Relaxed structures: HfZrW2C4

One point defect at a time was put into HfZrW2C4: C vacancy (next to 1 Hf, 3 W and 2 Zr); Hf vacancy; Zr-on-W antisite. The perfect cell has 32 atoms. Its lattice was held, and the atoms relaxed.

A neutral C vacancy (next to 1 Hf, 3 W and 2 Zr) in HfZrW2C4 (C2/m), 32-atom cell, relaxed in r2SCAN:
31
Lattice="-5.2854 -4.7634 0.0013 -4.3318 1.5878 -5.4191 0.9536 -6.3512 -5.4203" pbc="T T T"
C -4.854 -6.366 -10.18
W -6.18 -7.839 -9.566
C -7.608 -6.363 -8.803
Zr -3.903 -6.394 -8.094
Zr -3.933 -3.139 -8.129
C -5.415 -7.947 -7.474
C -5.408 -4.762 -7.451
W -6.755 -6.319 -6.729
W -1.41 -4.742 -6.665
W -6.759 -3.185 -6.675
C -2.828 -6.347 -6.083
C -8.134 -4.756 -6.057
C -2.843 -3.172 -6.098
Hf -4.324 -7.943 -5.406
Hf -4.311 -4.751 -5.433
Hf -4.313 -1.578 -5.404
C -5.806 -6.34 -4.756
C -0.55 -4.759 -4.777
C -5.83 -3.179 -4.745
W -1.909 -6.393 -4.113
W -7.137 -4.864 -4.132
W -1.926 -3.154 -4.123
C -3.242 -4.762 -3.385
C -3.265 -1.578 -3.376
Zr -4.776 -6.34 -2.706
Zr -4.82 -3.176 -2.728
C -6.371 -4.74 -2.033
C -1.068 -3.19 -2.041
W -2.417 -1.621 -1.312
C -3.805 -3.185 -0.648
Hf -0.058 -0.016 -0.066

A neutral C vacancy (next to 1 Hf, 3 W and 2 Zr) in HfZrW2C4 (C2/m), 32-atom cell, relaxed in PBEsol (doubtful: it relaxed to a cell whose proportions differ from the given one's by over 8%):
31
Lattice="-5.2536 -4.7354 0.0012 -4.3058 1.5785 -5.3857 0.9479 -6.3139 -5.3869" pbc="T T T"
C -4.832 -6.327 -10.119
W -6.147 -7.802 -9.492
C -7.566 -6.324 -8.746
Zr -3.899 -3.124 -8.079
Zr -3.878 -6.353 -8.047
C -5.376 -7.898 -7.428
C -5.372 -4.734 -7.408
W -6.714 -6.296 -6.706
W -6.716 -3.165 -6.661
W -1.404 -4.718 -6.629
C -2.822 -3.154 -6.06
C -2.808 -6.309 -6.048
C -8.078 -4.73 -6.019
Hf -4.298 -7.895 -5.374
Hf -4.287 -4.723 -5.399
Hf -4.293 -1.572 -5.371
C -5.779 -6.302 -4.729
C -0.548 -4.732 -4.743
C -5.805 -3.161 -4.716
W -1.894 -6.35 -4.073
W -7.097 -4.825 -4.093
W -1.915 -3.138 -4.085
C -3.226 -4.734 -3.36
C -3.25 -1.569 -3.353
Zr -4.755 -6.305 -2.687
Zr -4.793 -3.156 -2.705
C -6.328 -4.715 -2.023
C -1.058 -3.173 -2.032
W -2.404 -1.6 -1.319
C -3.775 -3.167 -0.643
Hf -0.052 -0.016 -0.061

A neutral Hf vacancy in HfZrW2C4 (C2/m), 32-atom cell, relaxed in r2SCAN:
{"group": "P-1", "cell": {"a": 7.115, "b": 7.117, "c": 8.404, "alpha": 75.32, "beta": 65.07, "gamma": 72.38}, "sites": [["C", "2i", 0.0205, 0.7122, 0.9128], ["C", "2i", 0.1044, 0.1646, 0.7115], ["C", "2i", 0.1483, 0.5854, 0.5343], ["C", "2i", 0.2242, 0.041, 0.3373], ["C", "2i", 0.2722, 0.4661, 0.1618], ["C", "2i", 0.3531, 0.9163, 0.9632], ["C", "2i", 0.4022, 0.3359, 0.7833], ["C", "2i", 0.4827, 0.7855, 0.5931], ["Hf", "1h", 0.5, 0.5, 0.5], ["Hf", "2i", 0.2502, 0.7622, 0.2439], ["W", "2i", 0.0762, 0.4086, 0.8028], ["W", "2i", 0.1936, 0.3145, 0.4139], ["W", "2i", 0.2814, 0.2018, 0.0617], ["W", "2i", 0.4231, 0.0539, 0.7155], ["Zr", "2i", 0.1327, 0.8805, 0.6288], ["Zr", "2i", 0.3575, 0.6251, 0.8851]]}

A neutral Hf vacancy in HfZrW2C4 (C2/m), 32-atom cell, relaxed in PBEsol (doubtful: it relaxed to a cell whose proportions differ from the given one's by over 8%):
{"group": "P-1", "cell": {"a": 7.073, "b": 7.074, "c": 8.354, "alpha": 75.33, "beta": 65.06, "gamma": 72.39}, "sites": [["C", "2i", 0.0206, 0.7122, 0.9132], ["C", "2i", 0.1039, 0.1649, 0.7123], ["C", "2i", 0.1489, 0.5858, 0.5341], ["C", "2i", 0.2257, 0.0401, 0.3374], ["C", "2i", 0.2723, 0.465, 0.1613], ["C", "2i", 0.3538, 0.9172, 0.9632], ["C", "2i", 0.4018, 0.337, 0.7838], ["C", "2i", 0.4822, 0.7877, 0.5903], ["Hf", "1h", 0.5, 0.5, 0.5], ["Hf", "2i", 0.2494, 0.7597, 0.2443], ["W", "2i", 0.0722, 0.4148, 0.8067], ["W", "2i", 0.191, 0.315, 0.4207], ["W", "2i", 0.288, 0.1978, 0.0612], ["W", "2i", 0.4247, 0.0574, 0.7082], ["Zr", "2i", 0.1296, 0.8794, 0.6289], ["Zr", "2i", 0.3616, 0.6275, 0.8826]]}

A neutral Zr-on-W antisite in HfZrW2C4 (C2/m), 32-atom cell, relaxed in r2SCAN:
32
Lattice="-5.2854 -4.7634 0.0013 -4.3318 1.5878 -5.4191 0.9536 -6.3512 -5.4203" pbc="T T T"
C -4.873 -6.35 -10.182
W -6.254 -7.936 -9.487
C -7.619 -6.351 -8.808
C -2.338 -4.765 -8.812
Zr -3.875 -6.338 -8.128
Zr -3.855 -3.183 -8.143
C -5.385 -7.939 -7.461
C -5.388 -4.755 -7.445
W -6.732 -6.327 -6.789
W -1.445 -4.785 -6.809
W -6.745 -3.196 -6.751
C -2.832 -6.354 -6.078
C -8.107 -4.771 -6.074
C -2.832 -3.165 -6.129
Hf -4.333 -7.941 -5.425
Hf -4.315 -4.756 -5.422
Hf -9.596 -3.187 -5.417
Hf -4.331 -1.584 -5.405
C -5.813 -6.312 -4.79
C -0.531 -4.807 -4.808
C -5.833 -3.175 -4.763
W -1.928 -6.388 -4.08
W -7.209 -4.729 -4.067
Zr -1.922 -3.175 -4.064
C -3.308 -4.806 -3.365
C -3.304 -1.54 -3.35
Zr -4.822 -6.358 -2.7
Zr -4.81 -3.173 -2.704
C -6.331 -4.761 -2.025
C -1.042 -3.187 -1.975
W -2.418 -1.571 -1.31
C -3.778 -3.175 -0.643

A neutral Zr-on-W antisite in HfZrW2C4 (C2/m), 32-atom cell, relaxed in PBEsol (doubtful: it relaxed to a cell whose proportions differ from the given one's by over 8%):
32
Lattice="-5.2536 -4.7354 0.0012 -4.3058 1.5785 -5.3857 0.9479 -6.3139 -5.3869" pbc="T T T"
C -4.848 -6.314 -10.117
W -6.216 -7.891 -9.429
C -7.569 -6.316 -8.752
C -2.321 -4.736 -8.757
Zr -3.849 -6.297 -8.076
Zr -3.835 -3.162 -8.095
C -5.351 -7.891 -7.417
C -5.357 -4.727 -7.404
W -1.443 -4.747 -6.758
W -6.695 -6.3 -6.743
W -6.706 -3.17 -6.717
C -2.812 -3.148 -6.092
C -2.812 -6.314 -6.04
C -8.055 -4.743 -6.037
Hf -4.307 -7.893 -5.391
Hf -4.294 -4.723 -5.389
Hf -9.541 -3.172 -5.386
Hf -4.301 -1.576 -5.369
C -5.78 -6.274 -4.757
C -0.529 -4.778 -4.775
C -5.803 -3.155 -4.732
W -1.913 -6.336 -4.053
W -7.164 -4.715 -4.039
Zr -1.91 -3.157 -4.039
C -3.288 -4.778 -3.343
C -3.284 -1.532 -3.327
Zr -4.789 -6.325 -2.684
Zr -4.78 -3.155 -2.687
C -6.294 -4.735 -2.016
C -1.037 -3.167 -1.963
W -2.4 -1.569 -1.315
C -3.754 -3.158 -0.641
